Relaxed structures: Rh2Pt5

Films of Rh2Pt5 with (001) faces were cut to different thicknesses. Each has the bulk's composition, and bare surfaces. Indices refer to the conventional cell of the ordered crystal (C2/m). On the cubic axes of the simpler crystal in which Rh and Pt aren't told apart, (001) is of the type {210}. The in-plane lattice was held at the bulk's, and all atoms relaxed.

The (001) surface of Rh2Pt5 (C2/m), 6.1 Å film, relaxed in r2SCAN (VASP):
7
Lattice="3.9032 0 0 -1.9516 4.3637 0 0 0 18.1991" pbc="T T F"
Pt 0 1.748 6.656
Pt 1.952 0.015 7.36
Rh 1.952 2.694 8.189
Pt 0 0.884 9.1
Rh 0 3.437 10.01
Pt 1.952 1.752 10.839
Pt 0 0.019 11.543

The (001) surface of Rh2Pt5 (C2/m), 6.1 Å film, relaxed in PBEsol (VASP):
7
Lattice="3.8758 0 0 -1.9379 4.3342 0 0 0 18.1991" pbc="T T F"
Pt 0 1.754 6.667
Pt 1.938 0.025 7.377
Rh 1.938 2.673 8.203
Pt 0 0.878 9.1
Rh 0 3.416 9.996
Pt 1.938 1.73 10.822
Pt 0 0.002 11.533

The (001) surface of Rh2Pt5 (C2/m), 12.2 Å film, relaxed in r2SCAN (VASP):
14
Lattice="3.9032 0 0 -1.9516 4.3637 0 0 0 24.2747" pbc="T T F"
Pt 0 1.758 6.65
Pt 1.952 0.01 7.323
Rh 1.952 2.67 8.18
Pt 0 0.837 9.128
Rh 0 3.445 9.945
Pt 1.952 1.755 10.791
Pt 0 0.009 11.695
Pt 0 2.643 12.58
Pt 1.952 0.896 13.484
Rh 1.952 3.57 14.33
Pt 0 1.814 15.147
Rh 0 4.344 16.095
Pt 1.952 2.641 16.952
Pt 0 0.893 17.625

The (001) surface of Rh2Pt5 (C2/m), 12.2 Å film, relaxed in PBEsol (VASP):
14
Lattice="3.8758 0 0 -1.9379 4.3342 0 0 0 24.2747" pbc="T T F"
Pt 0 1.758 6.684
Pt 1.938 0.02 7.365
Rh 1.938 2.653 8.215
Pt 0 0.839 9.148
Rh 0 3.431 9.961
Pt 1.938 1.744 10.803
Pt 0 0.008 11.7
Pt 0 2.625 12.575
Pt 1.938 0.889 13.472
Rh 1.938 3.537 14.314
Pt 0 1.794 15.127
Rh 0 4.314 16.06
Pt 1.938 2.614 16.91
Pt 0 0.875 17.591

The (001) surface of Rh2Pt5 (C2/m), 18.2 Å film, relaxed in r2SCAN (VASP):
21
Lattice="3.9032 0 0 -1.9516 4.3637 0 0 0 30.3503" pbc="T T F"
Pt 0 1.724 6.609
Pt 0 4.338 7.294
Rh 1.952 2.63 8.148
Pt 0 0.808 9.095
Rh 0 3.413 9.905
Pt 1.952 1.71 10.772
Pt 1.952 4.329 11.671
Pt 0 2.614 12.554
Pt 1.952 0.876 13.461
Rh 1.952 3.528 14.312
Pt 0 1.767 15.175
Rh 1.952 0.007 16.038
Pt 1.952 2.659 16.889
Pt 0 0.92 17.796
Pt 0 3.569 18.679
Pt 1.952 1.825 19.578
Rh 0 0.121 20.446
Pt 0 2.727 21.256
Rh 1.952 0.905 22.203
Pt 1.952 3.561 23.056
Pt 0 1.81 23.741

The (001) surface of Rh2Pt5 (C2/m), 18.2 Å film, relaxed in PBEsol (VASP):
21
Lattice="3.8758 0 0 -1.9379 4.3342 0 0 0 30.3503" pbc="T T F"
Pt 0 1.762 6.676
Pt 1.938 0.022 7.368
Rh 1.938 2.651 8.213
Pt 0 0.842 9.146
Rh 0 3.43 9.954
Pt 1.938 1.732 10.809
Pt 1.938 4.326 11.703
Pt 0 2.616 12.578
Pt 1.938 0.88 13.472
Rh 1.938 3.505 14.32
Pt 0 1.755 15.175
Rh 1.938 0.006 16.03
Pt 1.938 2.631 16.878
Pt 0 0.895 17.772
Pt 0 3.519 18.647
Pt 1.938 1.779 19.541
Rh 0 0.081 20.397
Pt 0 2.669 21.205
Rh 1.938 0.86 22.138
Pt 1.938 3.489 22.982
Pt 0 1.749 23.674
